Relaxed structures: KNaMgF4

Biaxial strain was applied to KNaMgF4 in the (001) plane. Positive strain is tensile. The atoms and the rest of the lattice relaxed, so that the only stress is the imposed one.

KNaMgF4 (I4mm), -1.2% biaxial strain in the (001) plane, relaxed in PBEsol (GPAW):
{"group": "I4mm", "cell": {"a": 3.875, "c": 12.603}, "sites": [["F", "2a", 0, 0, 0.162], ["F", "2a", 0, 0, 0.8432], ["F", "4b", 0, 0.5, 0.496], ["K", "2a", 0, 0, 0.6494], ["Mg", "2a", 0, 0, 0.9997], ["Na", "2a", 0, 0, 0.3538]]}

KNaMgF4 (I4mm), -2.4% biaxial strain in the (001) plane, relaxed in PBEsol (GPAW) (doubtful):
{"group": "I4mm", "cell": {"a": 3.828, "c": 12.702}, "sites": [["F", "2a", 0, 0, 0.1617], ["F", "2a", 0, 0, 0.8432], ["F", "4b", 0, 0.5, 0.4959], ["K", "2a", 0, 0, 0.6503], ["Mg", "2a", 0, 0, 0.9995], ["Na", "2a", 0, 0, 0.3535]]}

KNaMgF4 (I4mm), -3.6% biaxial strain in the (001) plane, relaxed in PBEsol (GPAW) (doubtful):
{"group": "I4mm", "cell": {"a": 3.781, "c": 12.805}, "sites": [["F", "2a", 0, 0, 0.1614], ["F", "2a", 0, 0, 0.8433], ["F", "4b", 0, 0.5, 0.4958], ["K", "2a", 0, 0, 0.6512], ["Mg", "2a", 0, 0, 0.9993], ["Na", "2a", 0, 0, 0.3532]]}

KNaMgF4 (I4mm), -3.6% biaxial strain in the (001) plane, other dimensions held, relaxed in PBEsol (GPAW):
{"group": "I4mm", "cell": {"a": 3.781, "c": 12.51}, "sites": [["F", "2a", 0, 0, 0.1637], ["F", "2a", 0, 0, 0.8422], ["F", "4b", 0, 0.5, 0.4957], ["K", "2a", 0, 0, 0.65], ["Mg", "2a", 0, 0, 0.9999], ["Na", "2a", 0, 0, 0.3527]]}
